Crystal record: Y2Fe3RuGe4 (C222)

This crystal was built from YMn2Ge2 (I4/mmm) by replacing 75% of the Mn by Fe in an ordered pattern, then replacing Mn by Ru.

Structure relaxed by PBEsol in the program VASP. Also run on that structure: r2SCAN (VASP). Relaxed separately: the machine-learned potential MACE-MPA-0.

Computing times, on virtual CPUs of a shared AMD EPYC server
Method | k-points | One run
PBEsol (VASP) | 7×6×7 | not given
r2SCAN (VASP) | 7×6×7 | not given
MACE-MPA-0 | n/a | under 1 s on 1 CPU
PBEsol+DMFT (w2dynamics) | 8×6×8 | 13 min on 16 CPUs
One run is the wall time to compute the 10-atom cell from scratch, at fixed geometry with those k-points, plus any analysis of its bands, orbitals and charges, which differs between methods. DMFT's k-points and times are for primitive cells, which can have fewer atoms, and one run covers its bands and all the iterations of its loop.

The density of states is a broadened average over interpolated bands, and can be 20% or more from the value at the Fermi level itself. The spins were started parallel, and another order may lie lower.

The crystal is orthorhombic, C222 (No. 21), with a = 5.676 Å, b = 9.901 Å, c = 5.684 Å. Its sites are Fe 2d (0, 0, 1/2), 2b (0, 1/2, 0), 2c (0, 1/2, 1/2); Ru 2a (0, 0, 0); Ge 8l (0.257, 0.121, 0.258); Y 4k (1/4, 3/4, 0.248).

At 0 K, MACE-MPA-0 finds it unstable, with imaginary vibration in a supercell of 80 atoms (down to 38i cm⁻¹).

Formation energy (eV/atom): PBEsol gives −0.563, MACE-MPA-0 gives −0.501
Spin moment per atom (μB): PBEsol gives 0.15, r2SCAN gives 0.57
Volume per atom (Å³): PBEsol gives 15.97, MACE-MPA-0 gives 16.55
Bulk modulus (GPa): MACE-MPA-0 gives 96
Density of states at E_F (states/eV per atom): PBEsol gives 0.92, r2SCAN gives 0.66

It has no band gap in PBEsol, and the states at the Fermi level are mainly Fe d. Dynamical mean-field theory (PBEsol+DMFT in w2dynamics; U = 6.6 eV and J = 0.82 eV on Fe d; U = 4.7 eV and J = 0.62 eV on Ru d) describes the paramagnet at 600 K. Such results depend on U and J. The paramagnet is a Fermi liquid. It has a mass enhancement of 1.6 and unscreened d moments of up to 0.7 μB.